Relaxed structures: TaCo8

Films of TaCo8 were cut with (110) or (101) faces. Each has the bulk's composition, and bare surfaces. Indices refer to the conventional cell of the ordered crystal (I4/mmm). On the cubic axes of the simpler crystal in which Co and Ta aren't told apart, (110) is of the type {100} and (101) is of the type {311}. The in-plane lattice was held at the bulk's, and all atoms relaxed.

TaCo8 (I4/mmm), spin-polarized, relaxed in r2SCAN+rVV10:
{"group": "I4/mmm", "cell": {"a": 7.58, "c": 3.529}, "sites": [["Co", "8h", 0.1751, 0.1751, 0.5], ["Co", "8i", 0, 0.3421, 0], ["Ta", "2a", 0, 0, 0]]}

The (110) surface of TaCo8 (I4/mmm), 10.6 Å film, spin-polarized, relaxed in r2SCAN:
18
Lattice="3.5482 0 0 -1.7741 5.3755 0 0 0 22.0149" pbc="T T F"
Co 0 0 6.356
Co 1.774 1.849 6.516
Co 0 3.527 6.516
Ta 1.774 0 8.23
Co 0 1.882 8.35
Co 1.774 3.494 8.35
Co 0 0 10.177
Co 1.774 1.826 10.167
Co 0 3.55 10.167
Co 1.774 0 11.838
Co 0 1.826 11.848
Co 1.774 3.55 11.848
Co 1.774 1.882 13.665
Co 0 3.494 13.665
Ta 0 0 13.785
Co 0 1.849 15.499
Co 1.774 3.527 15.499
Co 1.774 0 15.658

The (110) surface of TaCo8 (I4/mmm), 10.6 Å film, spin-polarized, relaxed in PBEsol:
18
Lattice="3.5177 0 0 -1.7589 5.308 0 0 0 22.0149" pbc="T T F"
Co 0 0 6.546
Co 1.759 1.854 6.63
Co 0 3.454 6.63
Ta 1.759 0 8.327
Co 0 1.859 8.362
Co 1.759 3.449 8.362
Co 0 0 10.208
Co 1.759 1.805 10.168
Co 0 3.503 10.168
Co 1.759 0 11.807
Co 0 1.805 11.847
Co 1.759 3.503 11.847
Ta 0 0 13.688
Co 1.759 1.859 13.653
Co 0 3.449 13.653
Co 0 1.854 15.385
Co 1.759 3.454 15.385
Co 1.759 0 15.469

The (110) surface of TaCo8 (I4/mmm), 10.6 Å film, spin-polarized, relaxed in r2SCAN+rVV10:
18
Lattice="3.5341 0 0 -1.767 5.3567 0 0 0 22.0149" pbc="T T F"
Co 0 0 6.367
Co 1.767 1.842 6.523
Co 0 3.515 6.523
Ta 1.767 0 8.24
Co 0 1.877 8.356
Co 1.767 3.479 8.356
Co 0 0 10.182
Co 1.767 1.82 10.17
Co 0 3.537 10.17
Co 1.767 0 11.833
Co 0 1.82 11.845
Co 1.767 3.537 11.845
Co 1.767 1.877 13.659
Co 0 3.479 13.659
Ta 0 0 13.775
Co 0 1.842 15.492
Co 1.767 3.515 15.492
Co 1.767 0 15.648

The (101) surface of TaCo8 (I4/mmm), 9.6 Å film, spin-polarized, relaxed in r2SCAN:
27
Lattice="5.6607 0.002 0 -0.558 5.6331 0 0 0 21.5424" pbc="T T F"
Co 1.27 0.604 6.591
Co 2.721 2.664 6.597
Co 4.627 4.312 6.591
Ta 4.494 1.058 7.422
Co 0.62 2.911 7.594
Co 2.268 4.73 7.594
Co 2.24 1.326 8.602
Co 4.004 3.275 8.602
Co 0.047 5.085 8.653
Co 0.095 1.676 9.688
Co 1.68 3.607 9.676
Co 3.445 5.375 9.688
Co 1.682 0.109 10.771
Ta 3.421 2.03 10.771
Co 5.161 3.951 10.771
Co 5.163 0.453 11.867
Co 1.087 2.382 11.854
Co 2.84 4.318 11.854
Co 2.838 0.785 12.94
Co 4.602 2.733 12.94
Co 0.577 4.606 12.889
Co 0.561 1.147 13.948
Co 4.017 4.963 13.948
Ta 2.348 3.002 14.12
Co 4.121 1.396 14.946
Co -0.088 3.454 14.952
Co 1.657 5.381 14.952

The (101) surface of TaCo8 (I4/mmm), 9.6 Å film, spin-polarized, relaxed in PBEsol:
27
Lattice="5.5918 0 0 -0.5532 5.5644 0 0 0 21.5424" pbc="T T F"
Co 1.275 0.605 6.636
Co 4.562 4.235 6.636
Co 2.706 2.613 6.654
Ta 4.464 1.021 7.502
Co 0.607 2.873 7.633
Co 2.239 4.676 7.633
Co 2.194 1.317 8.63
Co 3.945 3.251 8.63
Co 0.036 5.031 8.67
Co 0.082 1.666 9.709
Co 1.657 3.563 9.705
Co 3.389 5.318 9.709
Co 1.668 0.115 10.771
Ta 3.379 2.004 10.771
Co 5.089 3.893 10.771
Co 5.101 0.445 11.837
Co 1.084 2.342 11.833
Co 2.815 4.254 11.833
Co 2.813 0.757 12.913
Co 4.564 2.691 12.913
Co 0.577 4.541 12.873
Co 0.559 1.134 13.909
Co 3.965 4.896 13.909
Ta 2.293 2.987 14.041
Co 4.052 1.394 14.889
Co -0.11 3.402 14.906
Co 1.642 5.337 14.906

The (101) surface of TaCo8 (I4/mmm), 9.6 Å film, spin-polarized, relaxed in r2SCAN+rVV10:
27
Lattice="5.6407 0.0023 0 -0.5558 5.6132 0 0 0 21.5424" pbc="T T F"
Co 1.277 0.598 6.594
Co 2.715 2.652 6.601
Co 4.616 4.286 6.594
Ta 4.485 1.049 7.429
Co 0.621 2.899 7.603
Co 2.261 4.711 7.603
Co 2.233 1.321 8.607
Co 3.991 3.263 8.607
Co 0.047 5.068 8.66
Co 0.096 1.67 9.692
Co 1.674 3.594 9.679
Co 3.432 5.355 9.692
Co 1.675 0.108 10.771
Ta 3.409 2.023 10.771
Co 5.143 3.938 10.771
Co 5.144 0.452 11.863
Co 1.082 2.373 11.851
Co 2.83 4.304 11.851
Co 2.827 0.783 12.936
Co 4.585 2.724 12.936
Co 0.575 4.589 12.882
Co 0.557 1.144 13.939
Co 4.001 4.948 13.939
Ta 2.334 2.997 14.114
Co 4.104 1.394 14.941
Co -0.099 3.446 14.949
Co 1.646 5.373 14.949
